Relaxed structures: SbSeI

The amount of Te in SbSeI was varied, by putting it in place of one I atom in cells of 36, 24 and 12 atoms. In each cell the atoms and the lattice relaxed.

SbSeI (Pnma), relaxed in rev-vdW-DF2 (VASP):
{"group": "Pnma", "cell": {"a": 8.72, "b": 4.144, "c": 10.513}, "sites": [["I", "4c", 0.0165, 0.75, 0.6731], ["Sb", "4c", 0.1218, 0.75, 0.1287], ["Se", "4c", 0.1681, 0.25, 0.9511]]}

Te substituting for I in SbSeI (Pnma), 8.33% Te, spin-polarized, relaxed in r2SCAN+D3(BJ) (VASP):
36
Lattice="-8.847 -4.1482 0.0087 0.0111 -0.0001 -10.4803 8.8428 -8.2866 -0.009" pbc="T T T"
Se -1.476 -9.326 -10.019
Se -1.478 -5.142 -9.971
Se -1.469 -1.072 -9.969
Sb 0.983 -9.326 -9.136
Sb 0.965 -5.165 -9.129
Sb 0.975 -1.056 -9.128
I 4.3 -7.26 -8.674
I -4.558 -7.249 -8.657
I -4.562 -3.106 -8.634
I -0.146 -11.395 -7.043
I -0.157 -7.258 -7.045
I -0.026 -3.106 -6.986
Sb 5.452 -9.331 -6.627
Sb -3.379 -5.179 -6.608
Sb 5.443 -5.184 -6.643
Se 2.99 -9.312 -5.729
Se -5.844 -5.185 -5.719
Se 2.983 -5.19 -5.736
Se -2.954 -7.27 -4.769
Se 5.906 -7.238 -4.783
Se -2.938 -3.111 -4.767
Sb -5.427 -7.26 -3.892
Sb 3.437 -7.24 -3.899
Sb -5.404 -3.119 -3.876
I 0.152 -5.207 -3.404
I 0.162 -1.011 -3.402
Te 0.212 -9.325 -3.253
I 4.577 -9.335 -1.838
I -4.31 -5.179 -1.823
I 4.556 -5.176 -1.82
Sb -1.022 -11.327 -1.452
Sb -1.022 -7.325 -1.455
Sb -1.072 -3.105 -1.282
Se 1.423 -11.37 -0.502
Se 1.423 -7.28 -0.504
Se 1.43 -3.111 -0.473

Te substituting for I in SbSeI (Pnma), 8.33% Te, spin-polarized, relaxed in rev-vdW-DF2 (VASP):
36
Lattice="-8.7157 -4.1224 0.0219 0.0277 -0.0025 -10.4558 8.7401 -8.2958 -0.0249" pbc="T T T"
Se -1.438 -9.321 -9.972
Se -1.468 -5.158 -9.922
Se -1.457 -1.055 -9.92
Sb 1.078 -9.308 -9.128
Sb 1.031 -5.163 -9.117
Sb 1.041 -1.045 -9.109
I 4.278 -7.265 -8.681
I -4.454 -7.233 -8.648
I -4.467 -3.092 -8.635
I -0.109 -11.386 -7
I -0.131 -7.256 -6.998
I -0.054 -3.11 -6.936
Sb 5.486 -9.321 -6.592
Sb 5.459 -5.185 -6.609
Sb -3.245 -5.149 -6.569
Se 2.947 -9.318 -5.771
Se 2.93 -5.201 -5.772
Se -5.779 -5.166 -5.747
Se -2.861 -7.246 -4.704
Se 5.872 -7.238 -4.716
Se -2.862 -3.091 -4.693
Sb 3.321 -7.267 -3.899
Sb -5.4 -7.244 -3.889
Sb -5.409 -3.099 -3.867
I 0.182 -5.19 -3.417
I 0.188 -1.019 -3.413
Te 0.206 -9.307 -3.345
I 4.536 -9.33 -1.819
I -4.238 -5.162 -1.791
I 4.505 -5.183 -1.8
Sb -1.004 -11.291 -1.467
Sb -1.04 -7.34 -1.474
Sb -1.111 -3.105 -1.267
Se 1.493 -11.363 -0.527
Se 1.461 -7.257 -0.539
Se 1.45 -3.106 -0.505

Te substituting for I in SbSeI (Pnma), 8.33% Te, spin-polarized, relaxed in LDA (CP2K):
36
Lattice="-8.5574 -4.0709 0.0243 0.0307 -0.0028 -10.26 8.5822 -8.1936 -0.0277" pbc="T T T"
Se -1.419 -9.205 -9.778
Se -1.45 -5.1 -9.736
Se -1.438 -1.036 -9.736
Sb 1.077 -9.193 -8.951
Sb 1.027 -5.101 -8.947
Sb 1.039 -1.031 -8.941
I 4.219 -7.177 -8.549
I -4.357 -7.143 -8.514
I -4.366 -3.053 -8.501
I -0.09 -11.244 -6.839
I -0.11 -7.167 -6.835
I -0.048 -3.071 -6.778
Sb 5.411 -9.207 -6.469
Sb 5.375 -5.123 -6.481
Sb -3.17 -5.086 -6.443
Se 2.888 -9.205 -5.679
Se 2.864 -5.137 -5.675
Se -5.685 -5.102 -5.649
Se -2.796 -7.158 -4.607
Se 5.778 -7.149 -4.622
Se -2.799 -3.054 -4.597
Sb -5.316 -7.154 -3.818
Sb 3.244 -7.181 -3.834
Sb -5.33 -3.057 -3.802
I 0.169 -5.119 -3.375
I 0.174 -1.013 -3.371
Te 0.192 -9.191 -3.309
I 4.442 -9.215 -1.764
I -4.175 -5.098 -1.732
I 4.406 -5.121 -1.744
Sb -0.992 -11.151 -1.431
Sb -1.031 -7.248 -1.437
Sb -1.101 -3.067 -1.25
Se 1.484 -11.223 -0.518
Se 1.45 -7.164 -0.527
Se 1.434 -3.067 -0.5

Te substituting for I in SbSeI (Pnma), 12.5% Te, spin-polarized, relaxed in r2SCAN+D3(BJ) (VASP):
24
Lattice="0 -8.2908 0 8.8453 0 -0.0119 -0.0147 4.1454 10.4575" pbc="T T T"
Se 7.342 -5.182 0.471
Se 7.364 -1.036 0.488
Sb 0.897 -5.182 1.345
Sb 0.993 -1.036 1.343
I 4.283 -7.269 1.808
I 4.283 -3.094 1.808
I 8.735 -3.119 3.464
I 8.735 1.046 3.464
Sb 5.446 -5.182 3.824
Sb 5.457 -1.036 3.834
Se 2.982 -5.182 4.722
Se 2.995 -1.036 4.734
Se 5.897 -3.123 5.683
Se 5.897 1.051 5.683
Sb 3.424 -3.111 6.562
Sb 3.424 1.038 6.562
I 0.124 -1.036 7.076
Te 0.236 -5.182 7.228
I 4.515 -1.036 8.625
I 4.561 3.109 8.637
Sb 7.786 -3.177 9.035
Sb 7.786 1.104 9.035
Se 1.404 -3.144 9.958
Se 1.404 1.071 9.958

Te substituting for I in SbSeI (Pnma), 12.5% Te, spin-polarized, relaxed in rev-vdW-DF2 (VASP):
24
Lattice="0 -8.2889 0 8.7249 0 -0.0168 -0.0203 4.1444 10.438" pbc="T T T"
Se 7.212 -5.181 0.485
Se 7.235 -1.036 0.516
Sb 0.951 -5.181 1.306
Sb 1.037 -1.036 1.344
I 4.223 -7.267 1.788
I 4.223 -3.094 1.788
I 8.611 -3.118 3.472
I 8.611 1.045 3.472
Sb 5.442 -5.181 3.829
Sb 5.446 -1.036 3.848
Se 2.911 -5.181 4.673
Se 2.918 -1.036 4.689
Se 5.844 -3.126 5.719
Se 5.844 1.053 5.719
Sb 3.298 -3.118 6.544
Sb 3.298 1.046 6.544
I 0.125 -1.036 7.042
Te 0.238 -5.181 7.182
I 4.441 -1.036 8.635
I 4.494 3.108 8.648
Sb 7.613 -3.185 9.009
Sb 7.613 1.113 9.009
Se 1.413 -3.147 9.898
Se 1.413 1.075 9.898

Te substituting for I in SbSeI (Pnma), 12.5% Te, spin-polarized, relaxed in LDA (CP2K):
24
Lattice="0 -8.1755 0 8.5401 0 -0.0125 -0.0151 4.0878 10.2657" pbc="T T T"
Se 7.053 -5.11 0.474
Se 7.08 -1.022 0.508
Sb 0.969 -5.11 1.267
Sb 1.047 -1.022 1.326
I 4.157 -7.172 1.748
I 4.157 -3.048 1.748
I 8.426 -3.066 3.42
I 8.426 1.022 3.42
Sb 5.347 -5.11 3.791
Sb 5.352 -1.022 3.822
Se 2.826 -5.11 4.594
Se 2.833 -1.022 4.616
Se 5.725 -3.089 5.653
Se 5.725 1.045 5.653
Sb 3.192 -3.081 6.444
Sb 3.192 1.037 6.444
I 0.105 -1.022 6.89
Te 0.158 -5.11 6.969
I 4.343 -1.022 8.517
I 4.384 3.066 8.533
Sb 7.474 -3.15 8.864
Sb 7.474 1.107 8.864
Se 1.427 -3.092 9.736
Se 1.427 1.048 9.736

Te substituting for I in SbSeI (Pnma), 25% Te, relaxed in r2SCAN+D3(BJ) (VASP):
12
Lattice="0 -4.0382 0 -8.9193 0 -0.1023 -0.1258 0 -10.5491" pbc="T T T"
Se -1.575 -1.01 -10.107
Sb -8.069 -1.01 -9.285
I -4.777 -3.029 -8.75
I -0.302 -3.029 -7.056
Sb -3.591 -1.01 -6.686
Se -6.051 -1.01 -5.733
Se -3.095 -3.029 -4.831
Sb -5.542 -3.029 -3.86
Te -8.91 -1.01 -3.6
I -4.252 -1.01 -1.86
Sb -0.775 -3.029 -1.566
Se -7.333 -3.029 -0.574

Te substituting for I in SbSeI (Pnma), 25% Te, relaxed in rev-vdW-DF2 (VASP):
12
Lattice="0 -4.0521 0 -8.7453 0 -0.0761 -0.0927 0 -10.5235" pbc="T T T"
Se -1.563 -1.013 -10.048
Sb -7.817 -1.013 -9.27
I -4.642 -3.039 -8.721
I -0.238 -3.039 -7.007
Sb -3.396 -1.013 -6.631
Se -5.934 -1.013 -5.758
Se -2.969 -3.039 -4.747
Sb -5.508 -3.039 -3.856
Te -8.693 -1.013 -3.576
I -4.175 -1.013 -1.819
Sb -0.899 -3.039 -1.549
Se -7.194 -3.039 -0.615

Te substituting for I in SbSeI (Pnma), 25% Te, relaxed in LDA (Quantum ESPRESSO):
12
Lattice="0 -3.9656 0 -8.5045 0 -0.0865 -0.1044 0 -10.2794" pbc="T T T"
Se -1.535 -0.991 -9.823
Sb -7.574 -0.991 -9.051
I -4.544 -2.974 -8.535
I -0.268 -2.974 -6.846
Sb -3.292 -0.991 -6.474
Se -5.811 -0.991 -5.625
Se -2.892 -2.974 -4.622
Sb -5.412 -2.974 -3.746
Te -8.456 -0.991 -3.566
I -4.038 -0.991 -1.764
Sb -0.873 -2.974 -1.525
Se -6.958 -2.974 -0.619
